SnAsO4F (C2/m)

This crystal was modelled from HfAsO4F (C2/m) by replacing Hf by Sn.

Method
Structure relaxed by HSE06 in the program VASP. Relaxed separately: r2SCAN (VASP) and the machine-learned potential SevenNet-0.

Computing times, on virtual CPUs of a shared Intel Xeon server
Method | k-points | One run
HSE06 (VASP) | 3×3×3 | 15 min on 16 CPUs
r2SCAN (VASP) | 5×5×5 | 5.1 min on 6 CPUs
HLE17 (VASP) | 5×5×5 | 8.4 min on 4 CPUs
SCAN (VASP) | 5×5×5 | 16 min on 4 CPUs
HSEsol (VASP) | 3×3×3 | 8.2 min on 16 CPUs
HSE06+BSE (VASP) | 4×4×4 | 25 min on 16 CPUs
SevenNet-0 | n/a | under 1 s on 1 CPU
One run is the wall time to compute the 14-atom cell from scratch, at fixed geometry with those k-points, plus any analysis of its bands, orbitals and charges, which differs between methods. Semilocal runs correct the energies, forces and stresses of HSE06 (VASP) for a coarse k-mesh, and a single run's time leaves them out. The time of a method with +BSE in its name includes its semilocal bands and screening, but not the run whose gap it borrows.

An atom moved by 1.1 Å as the cell relaxed, so its bonds may not be those that it was built with. The cell's proportions changed by 58% as it relaxed. A machine-learned potential finds that this structure, once disturbed, distorts and gains at least 21 meV per atom. The HSE06 k-mesh is coarse, which can put its gap about 0.05 eV off.

Properties
Property | HSE06 | r2SCAN | SevenNet-0
Band gap (eV) | 4.27 | 3.02 | n/a
Formation energy (eV/atom) | −1.612 | −1.715 | −1.536
Volume per atom (Å³) | 14.46 | 14.23 | 15.03
Harmonic-mean electron mass (m_e) | n/a | 0.415 | n/a
Harmonic-mean hole mass (m_e) | n/a | 2.65 | n/a

In HSE06 the gap is direct; the valence edge is mainly O p. Excitons were added by the Bethe-Salpeter equation (HSE06+BSE, in VASP), on r2SCAN bands moved rigidly to the gap of HSE06. In tests, such excitons' binding energies lay 10 to 90% above those of published calculations. The ions are held still. In a polar crystal their screening weakens the real binding, at times severalfold if it is well under 1 eV. The equation's k-mesh and limited bands can put its refractive index 5% off, or 10% near the absorption edge. HSE06's gap is often 1 to 3 eV too narrow in a wide-gap crystal, and about 1 eV in a thin film, which puts the excitons too low by as much, and an index up to 15% too high. In HSE06+BSE, the lowest direct exciton's binding energy is 0.88 eV and the mean refractive index at 589 nm is 1.79. The binding energy counts from the smallest direct gap, and that exciton is dark or weak.

Stability
At 0 K, SevenNet-0 finds it unstable, with imaginary vibration at the zone centre (down to 79i cm⁻¹).

Structure
The crystal is monoclinic (C2/m). Its primitive cell in POSCAR format:
SnAsO4F
1.0
4.1973 -3.2947 -0.8116
4.1973 3.2947 -0.8116
-3.0093 0 7.9032
O F As Sn
8 2 2 2
Direct
0.1839 0.1839 0.4607
0.8161 0.8161 0.5393
0.4469 0.4469 0.3054
0.5531 0.5531 0.6946
0.8668 0.4699 0.2019
0.1332 0.5301 0.7981
0.5301 0.1332 0.7981
0.4699 0.8668 0.2019
0.105 0.105 0.9429
0.895 0.895 0.0571
0.3546 0.3546 0.688
0.6454 0.6454 0.312
0.1824 0.1824 0.2216
0.8176 0.8176 0.7784